Relaxed structures: PtCu4

Biaxial strain was applied to PtCu4 in the (0001) plane. Positive strain is tensile. Indices refer to the conventional cell of the ordered crystal (R-3m). On the cubic axes of the simpler crystal in which Pt and Cu aren't told apart, (0001) is of the type {111}. The atoms and the rest of the lattice relaxed, so that the only stress is the imposed one.

PtCu4 (R-3m), relaxed in WC (SIESTA):
{"group": "R-3m", "cell": {"a": 2.619, "c": 31.158}, "sites": [["Cu", "6c", 0, 0, 0.1989], ["Cu", "6c", 0, 0, 0.4039], ["Pt", "3a", 0, 0, 0]]}

PtCu4 (R-3m), +0.5% biaxial strain in the (0001) plane, relaxed in r2SCAN (VASP):
{"group": "R-3m", "cell": {"a": 2.649, "c": 31.117}, "sites": [["Cu", "6c", 0, 0, 0.1989], ["Cu", "6c", 0, 0, 0.4039], ["Pt", "3a", 0, 0, 0]]}

PtCu4 (R-3m), +0.5% biaxial strain in the (0001) plane, relaxed in PBEsol (VASP):
{"group": "R-3m", "cell": {"a": 2.634, "c": 31.006}, "sites": [["Cu", "6c", 0, 0, 0.199], ["Cu", "6c", 0, 0, 0.4036], ["Pt", "3a", 0, 0, 0]]}

PtCu4 (R-3m), +0.5% biaxial strain in the (0001) plane, relaxed in WC (SIESTA):
{"group": "R-3m", "cell": {"a": 2.632, "c": 31.041}, "sites": [["Cu", "6c", 0, 0, 0.1989], ["Cu", "6c", 0, 0, 0.4039], ["Pt", "3a", 0, 0, 0]]}

PtCu4 (R-3m), +1% biaxial strain in the (0001) plane, relaxed in r2SCAN (VASP):
{"group": "R-3m", "cell": {"a": 2.662, "c": 30.99}, "sites": [["Cu", "6c", 0, 0, 0.1989], ["Cu", "6c", 0, 0, 0.4039], ["Pt", "3a", 0, 0, 0]]}

PtCu4 (R-3m), +1% biaxial strain in the (0001) plane, relaxed in PBEsol (VASP):
{"group": "R-3m", "cell": {"a": 2.647, "c": 30.881}, "sites": [["Cu", "6c", 0, 0, 0.199], ["Cu", "6c", 0, 0, 0.4037], ["Pt", "3a", 0, 0, 0]]}

PtCu4 (R-3m), +1% biaxial strain in the (0001) plane, relaxed in WC (SIESTA):
{"group": "R-3m", "cell": {"a": 2.645, "c": 30.918}, "sites": [["Cu", "6c", 0, 0, 0.1989], ["Cu", "6c", 0, 0, 0.4039], ["Pt", "3a", 0, 0, 0]]}

PtCu4 (R-3m), +1.5% biaxial strain in the (0001) plane, relaxed in r2SCAN (VASP):
{"group": "R-3m", "cell": {"a": 2.676, "c": 30.859}, "sites": [["Cu", "6c", 0, 0, 0.1989], ["Cu", "6c", 0, 0, 0.4039], ["Pt", "3a", 0, 0, 0]]}

PtCu4 (R-3m), +1.5% biaxial strain in the (0001) plane, relaxed in PBEsol (VASP):
{"group": "R-3m", "cell": {"a": 2.661, "c": 30.75}, "sites": [["Cu", "6c", 0, 0, 0.199], ["Cu", "6c", 0, 0, 0.4037], ["Pt", "3a", 0, 0, 0]]}

PtCu4 (R-3m), +1.5% biaxial strain in the (0001) plane, relaxed in WC (SIESTA):
{"group": "R-3m", "cell": {"a": 2.658, "c": 30.797}, "sites": [["Cu", "6c", 0, 0, 0.1989], ["Cu", "6c", 0, 0, 0.4039], ["Pt", "3a", 0, 0, 0]]}

PtCu4 (R-3m), +1.5% biaxial strain in the (0001) plane, other dimensions held, relaxed in r2SCAN (VASP):
{"group": "R-3m", "cell": {"a": 2.676, "c": 31.253}, "sites": [["Cu", "6c", 0, 0, 0.199], ["Cu", "6c", 0, 0, 0.4037], ["Pt", "3a", 0, 0, 0]]}

PtCu4 (R-3m), +1.5% biaxial strain in the (0001) plane, other dimensions held, relaxed in PBEsol (VASP):
{"group": "R-3m", "cell": {"a": 2.661, "c": 31.125}, "sites": [["Cu", "6c", 0, 0, 0.1991], ["Cu", "6c", 0, 0, 0.4035], ["Pt", "3a", 0, 0, 0]]}

PtCu4 (R-3m), +1.5% biaxial strain in the (0001) plane, other dimensions held, relaxed in WC (SIESTA):
{"group": "R-3m", "cell": {"a": 2.658, "c": 31.16}, "sites": [["Cu", "6c", 0, 0, 0.1989], ["Cu", "6c", 0, 0, 0.4038], ["Pt", "3a", 0, 0, 0]]}
